Ti4Si3Ge (C2/m)

Ti4Si3Ge was modelled from TiSi (Pmm2) by replacing 25% of the Si by Ge in an ordered pattern, then rearranging the Ge and Si atoms into a pattern of space group C2/m.

How was it computed?
We optimised the atoms and lattice with plane-wave PBE in VASP, keeping the symmetry. We then ran r2SCAN (VASP) on the result. For comparison we relaxed it with the machine-learned potential PET-OMat-S.

Computing times, on virtual CPUs of a shared server
Method | k-points | One run
PBE (VASP) | 5×5×4 | 2.4 min on 4 CPUs
r2SCAN (VASP) | 5×5×4 | 2.1 min on 8 CPUs
PET-OMat-S | n/a | under 1 s on 1 CPU
One run is the wall time to compute the 16-atom cell from scratch, at fixed geometry with those k-points, plus any analysis of its bands, orbitals and charges, which differs between methods.

The density of states is a broadened average over interpolated bands, and can be 20% or more from the value at the Fermi level itself. The k-mesh alone can make changes of about 3% in the density of states, so its trend here is hardly resolved.

Where are the atoms?
data_Ti4Si3Ge
_symmetry_space_group_name_H-M 'C2/m'
_symmetry_Int_Tables_number 12
_cell_length_a 8.667
_cell_length_b 7.582
_cell_length_c 7.321
_cell_angle_alpha 90
_cell_angle_beta 90.45
_cell_angle_gamma 90
loop_
_atom_site_label
_atom_site_fract_x
_atom_site_fract_y
_atom_site_fract_z
Ge1 0.3765 0 0.1215
Si1 0.1123 0 0.3816
Si2 0.3547 0 0.6299
Si3 0.1238 0 0.8676
Ti1 0.3757 0.241 0.3781
Ti2 0.1249 0.2418 0.1276

What does the calculation predict?
Property | Method and value
Formation energy (eV/atom) | PBE gives −0.506, PET-OMat-S gives −0.516
Volume per atom (Å³) | PBE gives 15.03, PET-OMat-S gives 15.06
Density of states within 0.4 eV of E_F (states/eV per atom) | PBE gives 0.65, r2SCAN gives 0.57

It has no band gap in PBE, and the states at the Fermi level are mainly Ti d.

What is known of its stability?
At 0 K, PET-OMat-S finds almost no stiffness against one strain.